Relaxed structures: Si3N4

One point defect at a time was put into Si3N4: N vacancy (site 1 of 2); N interstitial. The perfect cell has 28 atoms. Its lattice was held, and the atoms relaxed.

A neutral N interstitial in Si3N4 (P63/m), 28-atom cell, spin-polarized, relaxed in PBEsol (Quantum ESPRESSO):
29
Lattice="0 0 5.8231 7.6277 0 0 3.8138 6.6058 0" pbc="T T T"
Si 5.173 1.194 0.741
Si 2.234 1.592 0.743
N 3.826 2.284 0.701
N 6.66 2.063 0.761
Si 3.974 4.003 0.757
N 10.047 4.716 0.806
N 6.186 6.479 0.78
N 5.076 0.236 2.184
N 1.432 2.114 2.184
Si 7.422 2.67 2.184
N 4.848 4.444 2.184
N 7.572 4.399 2.184
Si 9.127 5.122 2.184
Si 6.235 5.471 2.184
Si 5.173 1.194 3.627
Si 2.234 1.592 3.625
N 6.66 2.063 3.606
Si 3.974 4.003 3.61
N 10.047 4.716 3.561
N 6.186 6.479 3.587
N 3.826 2.284 3.666
N 5.192 0.258 5.095
N 1.365 1.786 5.095
Si 7.413 2.578 5.095
N 8.072 4.189 5.095
N 6.755 4.302 5.095
N 4.43 4.76 5.095
Si 9.45 5.215 5.095
Si 5.84 5.731 5.095
